Relaxed structures: Co2FeSi

In Co2FeSi, every Co atom was replaced by Mn or Zn. Each began in the structure of Co2FeSi, and the atoms and the lattice relaxed within its symmetry.

Mn2FeSi (Fm-3m), spin-polarized, not the ground state, relaxed in LDA (GPAW):
{"group": "Fm-3m", "cell": {"a": 5.49}, "sites": [["Fe", "4a", 0, 0, 0], ["Mn", "8c", 0.25, 0.25, 0.25], ["Si", "4b", 0, 0, 0.5]]}

Mn2FeSi (Fm-3m), spin-polarized, not the ground state, relaxed in r2SCAN (VASP) (doubtful):
{"group": "Fm-3m", "cell": {"a": 5.78}, "sites": [["Fe", "4a", 0, 0, 0], ["Mn", "8c", 0.25, 0.25, 0.25], ["Si", "4b", 0, 0, 0.5]]}

Zn2FeSi (Fm-3m), spin-polarized, not the ground state, unstable to distortion according to a learned potential, relaxed in LDA (GPAW) (doubtful):
{"group": "Fm-3m", "cell": {"a": 5.81}, "sites": [["Fe", "4a", 0, 0, 0], ["Si", "4b", 0, 0, 0.5], ["Zn", "8c", 0.25, 0.25, 0.25]]}

Zn2FeSi (Fm-3m), spin-polarized, not the ground state, unstable to distortion according to a learned potential, relaxed in r2SCAN (VASP):
{"group": "Fm-3m", "cell": {"a": 6.003}, "sites": [["Fe", "4a", 0, 0, 0], ["Si", "4b", 0, 0, 0.5], ["Zn", "8c", 0.25, 0.25, 0.25]]}

Zn2FeSi (Fm-3m), held on the lattice of Co2FeSi, spin-polarized, relaxed in PBE (VASP):
{"group": "Fm-3m", "cell": {"a": 5.62}, "sites": [["Fe", "4a", 0, 0, 0], ["Si", "4b", 0, 0, 0.5], ["Zn", "8c", 0.25, 0.25, 0.25]]}

Zn2FeSi (Fm-3m), held on the lattice of Co2FeSi, spin-polarized, relaxed in LDA (GPAW) (doubtful):
{"group": "Fm-3m", "cell": {"a": 5.496}, "sites": [["Fe", "4a", 0, 0, 0], ["Si", "4b", 0, 0, 0.5], ["Zn", "8c", 0.25, 0.25, 0.25]]}

Zn2FeSi (Fm-3m), held on the lattice of Co2FeSi, spin-polarized, relaxed in r2SCAN (VASP) (doubtful):
{"group": "Fm-3m", "cell": {"a": 5.6}, "sites": [["Fe", "4a", 0, 0, 0], ["Si", "4b", 0, 0, 0.5], ["Zn", "8c", 0.25, 0.25, 0.25]]}
